Hexagonal Ba3TiCr2O9 from first principles

The starting structure is that of BaTiO3 (P63/mmc), with the Ti on one of its sites replaced by Cr.

Method
VASP relaxed the atoms and the lattice in PBE+U, with PBE PAW potentials (O, Ti_pv, Cr_pv, Ba_sv_GW), a 520 eV cutoff, Gaussian smearing of 0.05 eV, U = 3.7 eV on Cr d and 5×5×2 k-points along the computed cell's own vectors. r2SCAN was run once at that geometry, with no U, from the same starting spins. Its potential for Cr has the 3p shell in the core. The spins are collinear and spin–orbit coupling is left out, so no moment has an orbital part. An atom's moment is the part within a sphere round it, so the atoms' moments needn't add up to the cell's. In a test, such moments on V to Ni lay typically 0.2 to 0.4 μB from measured ordered moments. In a test, a search of spin orders like the one below ended with antiparallel spins for three in four known antiferromagnets, and with parallel ones for seven in eight ferromagnets.

Computing times, on virtual CPUs of a shared server
Method | k-points | Work | Runs | Total CPU time
PBE+U (VASP) | 5×5×2 | 1 cell of 30 atoms, relaxed | 6 | 5.9 h
r2SCAN (VASP) | 5×5×2 | 1 cell of 30 atoms, fixed geometry | 1 | 2.2 h
A total includes any relaxation, mostly from another method's geometry, and further runs for band edges, spin states, other properties or references, whose cells and meshes can differ.

The PBE+U formation energy is against the pure elements, each relaxed by the same method but with no U on Cr. It includes the fitted corrections of Wang et al. (2021) that the Materials Project uses: −0.687 eV for each O and −1.999 eV for each Cr. In a test on known compounds, such values lay typically 0.05 eV per atom from measured enthalpies, and over 0.18 in one case of ten. It doesn't show whether the crystal is stable against other compounds.

Results
Net spin moment of the 30-atom cell: PBE+U gives 0.00 μB, r2SCAN gives 0.01 μB
Formation energy: PBE+U gives −2.901 eV/atom
Volume: PBE+U gives 13.13 Å³ per atom

In PBE+U the state given has antiparallel spins that cancel, and a gap at the computed k-points. Its spins started with sizes of 4 μB on Cr. The crystal was first relaxed from a start with parallel spins, and two other patterns of signs were then tried at that geometry. The lower lay 118 meV per atom of Cr below the first state, so it was relaxed in its turn and is the one given. The first had parallel spins, with a net moment of 8.00 μB for this cell. An order that wasn't tried may lie lower. The relaxation kept the symmetry of the atoms and their starting spins. Any distortions of under 0.02 Å were then averaged out.

Structure
The crystal is hexagonal (P63/mmc). Its 30-atom cell in fractional coordinates:
a, b, c = 5.704, 5.704, 13.983 Å; α, β, γ = 90°, 90°, 120°
O 0.1671 0.3341 0.9192
O 0.6659 0.8329 0.9192
O 0.1671 0.8329 0.9192
O 0.8329 0.1671 0.4192
O 0.3341 0.1671 0.0808
O 0.8329 0.6659 0.4192
O 0.3341 0.1671 0.4192
O 0.1671 0.3341 0.5808
O 0.1671 0.8329 0.5808
O 0.8329 0.1671 0.0808
O 0.8329 0.6659 0.0808
O 0.6659 0.8329 0.5808
O 0.0377 0.5189 0.75
O 0.5189 0.0377 0.25
O 0.5189 0.4811 0.25
O 0.4811 0.5189 0.75
O 0.4811 0.9623 0.75
O 0.9623 0.4811 0.25
Ti 0 0 0
Ti 0 0 0.5
Cr 0.6667 0.3333 0.156
Cr 0.3333 0.6667 0.656
Cr 0.3333 0.6667 0.844
Cr 0.6667 0.3333 0.344
Ba 0.6667 0.3333 0.9064
Ba 0.3333 0.6667 0.4064
Ba 0.3333 0.6667 0.0936
Ba 0.6667 0.3333 0.5936
Ba 0 0 0.25
Ba 0 0 0.75

Spin moments in μB, in the same order of atoms:
PBE+U: 0.02 0.02 0.02 −0.02 −0.02 −0.02 −0.02 0.02 0.02 −0.02 −0.02 0.02 0.05 −0.05 −0.05 0.05 0.05 −0.05 0.00 0.00 2.08 −2.08 −2.08 2.08 0.00 0.00 0.00 0.00 0.00 0.00
r2SCAN: 0.01 0.01 0.01 −0.01 −0.01 −0.01 −0.01 0.01 0.01 −0.01 −0.01 0.01 0.10 −0.10 −0.10 0.10 0.10 −0.10 0.00 0.00 2.12 −2.11 −2.11 2.12 0.00 0.00 0.00 0.00 −0.01 0.01